Relaxed structures: Nb3FeCu

Biaxial strain was applied to Nb3FeCu in the (001) plane. Positive strain is tensile. Indices refer to the conventional cell of the ordered crystal (Fmmm). The atoms and the rest of the lattice relaxed, so that the only stress is the imposed one.

Nb3FeCu (Fmmm), -0.75% biaxial strain in the (001) plane, relaxed in r2SCAN (VASP):
{"group": "Fmmm", "cell": {"a": 5.23, "b": 8.44, "c": 14.325}, "sites": [["Cu", "8g", 0.2107, 0, 0], ["Fe", "8f", 0.25, 0.25, 0.25], ["Nb", "8i", 0, 0, 0.1907], ["Nb", "16m", 0, 0.1706, 0.3898]]}

Nb3FeCu (Fmmm), -0.75% biaxial strain in the (001) plane, relaxed in PBEsol (GPAW):
{"group": "Fmmm", "cell": {"a": 5.152, "b": 8.339, "c": 14.402}, "sites": [["Cu", "8g", 0.2136, 0, 0], ["Fe", "8f", 0.25, 0.25, 0.25], ["Nb", "8i", 0, 0, 0.1887], ["Nb", "16m", 0, 0.1735, 0.3909]]}

Nb3FeCu (Fmmm), -1.5% biaxial strain in the (001) plane, relaxed in r2SCAN (VASP):
{"group": "Fmmm", "cell": {"a": 5.191, "b": 8.376, "c": 14.467}, "sites": [["Cu", "8g", 0.2121, 0, 0], ["Fe", "8f", 0.25, 0.25, 0.25], ["Nb", "8i", 0, 0, 0.1896], ["Nb", "16m", 0, 0.1717, 0.3899]]}

Nb3FeCu (Fmmm), -1.5% biaxial strain in the (001) plane, relaxed in PBEsol (GPAW):
{"group": "Fmmm", "cell": {"a": 5.113, "b": 8.276, "c": 14.553}, "sites": [["Cu", "8g", 0.215, 0, 0], ["Fe", "8f", 0.25, 0.25, 0.25], ["Nb", "8i", 0, 0, 0.1878], ["Nb", "16m", 0, 0.1742, 0.3908]]}

Nb3FeCu (Fmmm), -2.25% biaxial strain in the (001) plane, relaxed in r2SCAN (VASP):
{"group": "Fmmm", "cell": {"a": 5.151, "b": 8.313, "c": 14.617}, "sites": [["Cu", "8g", 0.2135, 0, 0], ["Fe", "8f", 0.25, 0.25, 0.25], ["Nb", "8i", 0, 0, 0.1886], ["Nb", "16m", 0, 0.1727, 0.3899]]}

Nb3FeCu (Fmmm), -2.25% biaxial strain in the (001) plane, relaxed in PBEsol (GPAW):
{"group": "Fmmm", "cell": {"a": 5.074, "b": 8.213, "c": 14.704}, "sites": [["Cu", "8g", 0.2163, 0, 0], ["Fe", "8f", 0.25, 0.25, 0.25], ["Nb", "8i", 0, 0, 0.1872], ["Nb", "16m", 0, 0.1747, 0.3907]]}

Nb3FeCu (Fmmm), -2.25% biaxial strain in the (001) plane, other dimensions held, relaxed in r2SCAN (VASP):
{"group": "Fmmm", "cell": {"a": 5.151, "b": 8.313, "c": 14.195}, "sites": [["Cu", "8g", 0.2103, 0, 0], ["Fe", "8f", 0.25, 0.25, 0.25], ["Nb", "8i", 0, 0, 0.1893], ["Nb", "16m", 0, 0.1735, 0.3918]]}

Nb3FeCu (Fmmm), -2.25% biaxial strain in the (001) plane, other dimensions held, relaxed in PBEsol (GPAW):
{"group": "Fmmm", "cell": {"a": 5.074, "b": 8.213, "c": 14.253}, "sites": [["Cu", "8g", 0.213, 0, 0], ["Fe", "8f", 0.25, 0.25, 0.25], ["Nb", "8i", 0, 0, 0.1877], ["Nb", "16m", 0, 0.1762, 0.3928]]}
